La2NiVO6 (P21/c)

The starting structure is that of Sm2MnNiO6 (P21/c), with Mn replaced by V, and Sm replaced by La.

Method
VASP relaxed the atoms and the lattice in PBE+U, with PBE PAW potentials (O, V_pv, Ni_pv, La), a 520 eV cutoff, Gaussian smearing of 0.05 eV, U = 3.25 eV on V d, U = 6.2 eV on Ni d and 5×4×3 k-points along the computed cell's own vectors. r2SCAN was run once at that geometry, with no U, from the same starting spins. The spins are collinear and spin–orbit coupling is left out, so no moment has an orbital part. An atom's moment is the part within a sphere round it, so the atoms' moments needn't add up to the cell's. In a test, such moments on V to Ni lay typically 0.2 to 0.4 μB from measured ordered moments. In a test, a search of spin orders like the one below ended with antiparallel spins for three in four known antiferromagnets, and with parallel ones for seven in eight ferromagnets.

Computing times, on virtual CPUs of a shared Intel Xeon server
Method | k-points | Work | Runs | Total CPU time
PBE+U (VASP) | 5×4×3 | 1 cell of 20 atoms, relaxed | 8 | 14 h
r2SCAN (VASP) | 5×4×3 | 1 cell of 20 atoms, fixed geometry | 1 | 90 min
A total includes any relaxation, mostly from another method's geometry, and further runs for band edges, spin states, other properties or references, whose cells and meshes can differ.

The PBE+U formation energy is against the pure elements, each relaxed by the same method but with no U on V or Ni. It includes the fitted corrections of Wang et al. (2021) that the Materials Project uses: −0.687 eV for each O, −1.700 eV for each V and −2.541 eV for each Ni. In a test on known compounds, such values lay typically 0.05 eV per atom from measured enthalpies, and over 0.18 in one case of ten. It doesn't show whether the crystal is stable against other compounds.

Structure
The crystal is monoclinic, P21/c (No. 14), with a = 5.585 Å, b = 5.687 Å, c = 9.544 Å, β = 125.6°. These and the sites are of the conventional cell, and the computed one has 20 atoms.

Element | Site | Position | Spin moment in PBE+U (μB) | Spin moment in r2SCAN (μB)
O | 4e | 0.6583, 0.0176, 0.2381 | 0.00 | 0.01
O | 4e | 0.8271, 0.2042, 0.0425 | 0.03 | 0.06
O | 4e | 0.2507, 0.2158, 0.4545 | 0.03 | 0.06
V | 2b | 1/2, 0, 0 | 1.05 | 1.03
Ni | 2c | 0, 0, 1/2 | 1.77 | 1.64
La | 4e | 0.2372, 0.9569, 0.2494 | 0.00 | 0.00

Results
Net spin moment of the 20-atom cell: PBE+U gives 6.00 μB, r2SCAN gives 6.00 μB
Formation energy: PBE+U gives −3.018 eV/atom
Volume: PBE+U gives 12.33 Å³ per atom

In PBE+U the state given has parallel spins, and a gap at the computed k-points. Its spins started with sizes of 3 μB on V and 1 μB on Ni. The crystal was first relaxed from a start with parallel spins, and two other patterns of signs were then tried at that geometry. The first state is the one given. The nearest other had antiparallel spins that don't cancel, with a net moment of 2.00 μB for this cell, and lay 10 meV per atom of Ni or V above it. So small a difference leaves the true order open. The relaxation kept the symmetry of the atoms and their starting spins. Any distortions of under 0.02 Å were then averaged out.